Relaxed structures: SrGeV2O8

One point defect at a time was put into SrGeV2O8: O vacancy (1-fold site); V vacancy; Ge-on-V antisite. The perfect cell has 36 atoms. Its lattice was held, and the atoms relaxed.

SrGeV2O8 (P-3), relaxed in PBEsol:
{"group": "P-3", "cell": {"a": 5.34, "c": 6.693}, "sites": [["Ge", "1b", 0, 0, 0.5], ["O", "2d", "1/3", "2/3", 0.0099], ["O", "6g", 0.1046, 0.3129, 0.3271], ["Sr", "1a", 0, 0, 0], ["V", "2d", "1/3", "2/3", 0.2547]]}

A neutral O vacancy (1-fold site) in SrGeV2O8 (P-3), 36-atom cell, spin-polarized, relaxed in r2SCAN:
{"group": "R3", "cell": {"a": 9.104, "c": 20.386}, "sites": [["Ge", "9b", 0.0006, 0.6619, 0.8312], ["O", "3a", 0, 0, 0.0052], ["O", "3a", 0, 0, 0.6735], ["O", "9b", 0.0008, 0.3491, 0.3229], ["O", "9b", 0.0565, 0.5455, 0.5559], ["O", "9b", 0.0624, 0.541, 0.8912], ["O", "9b", 0.0834, 0.545, 0.2142], ["O", "9b", 0.1827, 0.7188, 0.4435], ["O", "9b", 0.1854, 0.7229, 0.7757], ["O", "9b", 0.1874, 0.7222, 0.1103], ["Sr", "9b", 0.0114, 0.6548, 0.3336], ["V", "3a", 0, 0, 0.0854], ["V", "3a", 0, 0, 0.481], ["V", "3a", 0, 0, 0.7547], ["V", "9b", 0.0011, 0.3361, 0.5761]]}

A neutral O vacancy (1-fold site) in SrGeV2O8 (P-3), 36-atom cell, spin-polarized, relaxed in PBEsol:
{"group": "R3", "cell": {"a": 9.25, "c": 20.078}, "sites": [["Ge", "9b", 0.0007, 0.6623, 0.8316], ["O", "3a", 0, 0, 0.0025], ["O", "3a", 0, 0, 0.6703], ["O", "9b", 0.0221, 0.3353, 0.6591], ["O", "9b", 0.0465, 0.5396, 0.5576], ["O", "9b", 0.051, 0.5359, 0.8938], ["O", "9b", 0.0701, 0.5369, 0.2147], ["O", "9b", 0.1756, 0.7052, 0.4418], ["O", "9b", 0.1804, 0.7115, 0.7751], ["O", "9b", 0.1841, 0.7146, 0.1088], ["Sr", "9b", 0.009, 0.6435, 0.3323], ["V", "3a", 0, 0, 0.0842], ["V", "3a", 0, 0, 0.4756], ["V", "3a", 0, 0, 0.7526], ["V", "9b", 0.0008, 0.336, 0.578]]}

A neutral V vacancy in SrGeV2O8 (P-3), 36-atom cell, spin-polarized, relaxed in r2SCAN:
35
Lattice="-5.2561 0 -6.7954 2.6281 4.5519 -6.7954 2.6281 -4.5519 -6.7954" pbc="T T T"
Ge 0.049 0.077 -17.031
O 0.319 -1.475 -16.058
O -1.421 0.386 -15.906
O 1.077 0.948 -15.729
O -0.039 -2.862 -13.79
Sr -0.234 0.045 -13.619
O -0.09 2.915 -13.502
V 2.585 -1.423 -11.928
V -0.047 2.986 -11.861
O 4.111 -0.699 -11.468
O 1.189 -0.445 -11.545
O -0.524 1.38 -11.364
O -1.229 4.187 -11.433
O -2.813 -2.87 -11.307
O -1.168 -1.276 -11.341
O -2.398 -1.685 -10.731
Ge -0.115 -0.068 -10.244
O 1.199 -4.199 -9.234
O 1.03 1.02 -9.229
O 0.406 -1.439 -9.086
O 2.998 3.107 -9.131
O -1.451 0.334 -9.022
O -4.275 1.038 -9
V 2.586 1.497 -8.692
V 0.079 -3.073 -8.599
V -2.661 1.526 -8.628
O 0.335 -3.072 -6.979
O 2.542 1.404 -7.042
Sr 2.605 4.463 -6.878
Sr 0.041 0.117 -6.795
O 0.049 3.009 -6.765
O -1.086 -1.038 -4.656
O 1.417 -0.174 -4.667
O -0.338 1.539 -4.579
Ge 0.07 -0.007 -3.513

A neutral V vacancy in SrGeV2O8 (P-3), 36-atom cell, spin-polarized, relaxed in PBEsol:
35
Lattice="-5.3404 0 -6.6926 2.6702 4.6249 -6.6926 2.6702 -4.6249 -6.6926" pbc="T T T"
Ge 0.041 0.023 -16.781
O 0.21 -1.534 -15.795
O -1.37 0.473 -15.621
O 1.151 0.872 -15.554
Sr -0.145 0.254 -13.43
O -0.075 2.877 -13.363
V 2.605 -1.402 -11.73
V -0.07 3.059 -11.727
O 1.167 -0.457 -11.41
O -1.382 4.163 -11.367
O 4.087 -0.599 -11.282
O -2.742 -2.894 -11.196
O -1.189 -1.246 -11.235
O -0.418 1.447 -11.16
O -2.37 -1.741 -10.617
Ge -0.088 -0.075 -10.076
O 2.926 3.102 -9.077
O 1.286 -4.214 -9.04
O 1.099 0.905 -9.003
O 0.326 -1.498 -8.919
O -1.446 0.372 -8.922
O -4.279 0.902 -8.736
V 0.073 -3.15 -8.457
V -2.679 1.508 -8.454
V 2.644 1.509 -8.545
O 2.634 1.562 -6.893
O 0.215 -3.236 -6.83
O -2.499 1.626 -6.835
Sr 2.502 4.344 -6.83
Sr -0.018 0.305 -6.662
O 0.1 3.002 -6.664
O 1.345 -0.208 -4.662
O -1.231 -0.87 -4.63
O -0.304 1.69 -4.38
Ge 0.094 0.023 -3.464

A neutral Ge-on-V antisite in SrGeV2O8 (P-3), 36-atom cell, spin-polarized, relaxed in r2SCAN:
{"group": "R3", "cell": {"a": 9.104, "c": 20.386}, "sites": [["Ge", "3a", 0, 0, 0.4269], ["Ge", "9b", 0.0002, 0.6689, 0.4993], ["O", "3a", 0, 0, 0.0068], ["O", "3a", 0, 0, 0.3396], ["O", "3a", 0, 0, 0.6728], ["O", "9b", 0.0061, 0.3359, 0.9931], ["O", "9b", 0.0507, 0.5344, 0.2228], ["O", "9b", 0.0512, 0.5364, 0.5551], ["O", "9b", 0.052, 0.5376, 0.8901], ["O", "9b", 0.1819, 0.7184, 0.4432], ["O", "9b", 0.1829, 0.7191, 0.7774], ["O", "9b", 0.1841, 0.7269, 0.1109], ["Sr", "9b", 0.0021, 0.6634, 0.6668], ["V", "3a", 0, 0, 0.0875], ["V", "3a", 0, 0, 0.7532], ["V", "9b", 0.0022, 0.3348, 0.9124]]}

A neutral Ge-on-V antisite in SrGeV2O8 (P-3), 36-atom cell, spin-polarized, relaxed in PBEsol:
{"group": "R3", "cell": {"a": 9.25, "c": 20.078}, "sites": [["Ge", "3a", 0, 0, 0.4252], ["Ge", "9b", 0.0013, 0.6696, 0.4992], ["O", "3a", 0, 0, 0.0034], ["O", "3a", 0, 0, 0.337], ["O", "3a", 0, 0, 0.6694], ["O", "9b", 0.0153, 0.339, 0.9961], ["O", "9b", 0.0353, 0.5274, 0.2254], ["O", "9b", 0.0371, 0.5272, 0.5548], ["O", "9b", 0.0382, 0.531, 0.8919], ["O", "9b", 0.1754, 0.7059, 0.4412], ["O", "9b", 0.1756, 0.704, 0.7759], ["O", "9b", 0.1797, 0.7171, 0.1105], ["Sr", "9b", 0.0189, 0.681, 0.0002], ["V", "3a", 0, 0, 0.0854], ["V", "3a", 0, 0, 0.7507], ["V", "9b", 0.002, 0.3352, 0.9143]]}
